Relaxed structures: Sr2AlTaO6

Shear strain was applied to Sr2AlTaO6 between [001] and [100]. The strain is the decrease of the right angle between them, in hundredths of a radian. Indices refer to the conventional cell of the ordered crystal (P4/mmm). Only the atoms relaxed in the strained cells.

Sr2AlTaO6 (P4/mmm), unstable to distortion according to a learned potential, relaxed in PBE (VASP):
{"group": "P4/mmm", "cell": {"a": 3.962, "c": 7.891}, "sites": [["Al", "1d", 0.5, 0.5, 0.5], ["O", "2e", 0, 0.5, 0.5], ["O", "2f", 0, 0.5, 0], ["O", "2h", 0.5, 0.5, 0.2505], ["Sr", "2g", 0, 0, 0.2842], ["Ta", "1c", 0.5, 0.5, 0]]}

Sr2AlTaO6 (P4/mmm), +1.2% shear strain between [001] and [100], relaxed in PBE (VASP):
{"group": "P2/m", "cell": {"a": 3.962, "b": 3.962, "c": 7.891, "beta": 90.69}, "sites": [["Al", "1h", 0.5, 0.5, 0.5], ["O", "1b", 0, 0.5, 0], ["O", "1d", 0.5, 0, 0], ["O", "1f", 0, 0.5, 0.5], ["O", "1g", 0.5, 0, 0.5], ["O", "2n", 0.4994, 0.5, 0.7495], ["Sr", "2m", 0.002, 0, 0.7158], ["Ta", "1e", 0.5, 0.5, 0]]}

Sr2AlTaO6 (P4/mmm), +2.4% shear strain between [001] and [100], relaxed in PBE (VASP):
{"group": "P2/m", "cell": {"a": 3.963, "b": 3.962, "c": 7.891, "beta": 91.38}, "sites": [["Al", "1h", 0.5, 0.5, 0.5], ["O", "1b", 0, 0.5, 0], ["O", "1d", 0.5, 0, 0], ["O", "1f", 0, 0.5, 0.5], ["O", "1g", 0.5, 0, 0.5], ["O", "2n", 0.4987, 0.5, 0.7495], ["Sr", "2m", 0.004, 0, 0.7158], ["Ta", "1e", 0.5, 0.5, 0]]}

Sr2AlTaO6 (P4/mmm), +3.6% shear strain between [001] and [100], relaxed in PBE (VASP):
{"group": "P2/m", "cell": {"a": 3.963, "b": 3.962, "c": 7.892, "beta": 92.06}, "sites": [["Al", "1h", 0.5, 0.5, 0.5], ["O", "1b", 0, 0.5, 0], ["O", "1d", 0.5, 0, 0], ["O", "1f", 0, 0.5, 0.5], ["O", "1g", 0.5, 0, 0.5], ["O", "2n", 0.4981, 0.5, 0.7496], ["Sr", "2m", 0.006, 0, 0.7158], ["Ta", "1e", 0.5, 0.5, 0]]}
